Relaxed structures: Bi2SbGaTe6

Biaxial strain was applied to Bi2SbGaTe6 in the (100) plane. Positive strain is tensile. Indices refer to the conventional cell of the ordered crystal (Cm). The atoms and the rest of the lattice relaxed, so that the only stress is the imposed one.

Bi2SbGaTe6 (Cm), -1.5% biaxial strain in the (100) plane, relaxed in rev-vdW-DF2 (VASP):
{"group": "Cm", "cell": {"a": 20.867, "b": 4.223, "c": 7.377, "beta": 98.3}, "sites": [["Bi", "2a", 0.0923, 0.5, 0.1986], ["Bi", "2a", 0.4092, 0.5, 0.304], ["Ga", "2a", 0.112, 0, 0.6794], ["Sb", "2a", 0.3945, 0, 0.8008], ["Te", "2a", 0.0101, 0.5, 0.5363], ["Te", "2a", 0.1727, 0.5, 0.8815], ["Te", "2a", 0.1837, 0, 0.3993], ["Te", "2a", 0.3129, 0.5, 0.603], ["Te", "2a", 0.3166, 0, 0.1045], ["Te", "2a", 0.4959, 0.5, 0.9925]]}

Bi2SbGaTe6 (Cm), -0.75% biaxial strain in the (100) plane, relaxed in rev-vdW-DF2 (VASP):
{"group": "Cm", "cell": {"a": 20.679, "b": 4.255, "c": 7.433, "beta": 98.33}, "sites": [["Bi", "2a", 0.0928, 0.5, 0.199], ["Bi", "2a", 0.4083, 0.5, 0.3028], ["Ga", "2a", 0.1119, 0, 0.6799], ["Sb", "2a", 0.3952, 0, 0.8012], ["Te", "2a", 0.0094, 0.5, 0.5343], ["Te", "2a", 0.1727, 0.5, 0.8807], ["Te", "2a", 0.184, 0, 0.4008], ["Te", "2a", 0.3134, 0.5, 0.6045], ["Te", "2a", 0.3158, 0, 0.1032], ["Te", "2a", 0.4964, 0.5, 0.9936]]}

Bi2SbGaTe6 (Cm), +0.75% biaxial strain in the (100) plane, relaxed in rev-vdW-DF2 (VASP):
{"group": "Cm", "cell": {"a": 20.31, "b": 4.319, "c": 7.546, "beta": 98.45}, "sites": [["Bi", "2a", 0.0939, 0.5, 0.2001], ["Bi", "2a", 0.4066, 0.5, 0.3002], ["Ga", "2a", 0.1119, 0, 0.6809], ["Sb", "2a", 0.3961, 0, 0.8013], ["Te", "2a", 0.0083, 0.5, 0.5305], ["Te", "2a", 0.1728, 0.5, 0.8799], ["Te", "2a", 0.1848, 0, 0.4038], ["Te", "2a", 0.3139, 0.5, 0.6069], ["Te", "2a", 0.3143, 0, 0.1003], ["Te", "2a", 0.4972, 0.5, 0.9961]]}

Bi2SbGaTe6 (Cm), +1.5% biaxial strain in the (100) plane, relaxed in rev-vdW-DF2 (VASP):
{"group": "Cm", "cell": {"a": 20.126, "b": 4.351, "c": 7.602, "beta": 98.5}, "sites": [["Bi", "2a", 0.0941, 0, 0.7008], ["Bi", "2a", 0.4056, 0, 0.7995], ["Ga", "2a", 0.3879, 0.5, 0.3186], ["Sb", "2a", 0.1035, 0.5, 0.1987], ["Te", "2a", 0.0025, 0, 0.0027], ["Te", "2a", 0.1858, 0, 0.3919], ["Te", "2a", 0.1863, 0.5, 0.9008], ["Te", "2a", 0.3148, 0.5, 0.5951], ["Te", "2a", 0.3271, 0, 0.1205], ["Te", "2a", 0.4923, 0, 0.4713]]}

Bi2SbGaTe6 (Cm), +1.5% biaxial strain in the (100) plane, other dimensions held, relaxed in rev-vdW-DF2 (VASP):
{"group": "Cm", "cell": {"a": 20.501, "b": 4.351, "c": 7.602, "beta": 98.49}, "sites": [["Bi", "2a", 0.0926, 0, 0.6991], ["Bi", "2a", 0.4074, 0, 0.7999], ["Ga", "2a", 0.3871, 0.5, 0.3212], ["Sb", "2a", 0.1038, 0.5, 0.1981], ["Te", "2a", 0.0033, 0, 0.0012], ["Te", "2a", 0.1836, 0.5, 0.8987], ["Te", "2a", 0.1847, 0, 0.3915], ["Te", "2a", 0.3165, 0.5, 0.5981], ["Te", "2a", 0.3292, 0, 0.1214], ["Te", "2a", 0.4919, 0, 0.4707]]}
